Relaxed structures: In2O3

In In2O3, every In atom was replaced by Sc or Y. Each began in the structure of In2O3, and the atoms and the lattice relaxed within its symmetry.

In2O3 (R-3c), relaxed in r2SCAN+rVV10 (VASP):
{"group": "R-3c", "cell": {"a": 5.51, "c": 14.519}, "sites": [["In", "12c", 0, 0, 0.1425], ["O", "18e", 0, 0.2963, 0.25]]}

Sc2O3 (R-3c), held on the lattice of In2O3, relaxed in PBEsol (VASP):
{"group": "R-3c", "cell": {"a": 5.518, "c": 14.55}, "sites": [["O", "18e", 0, 0.298, 0.75], ["Sc", "12c", 0, 0, 0.1448]]}
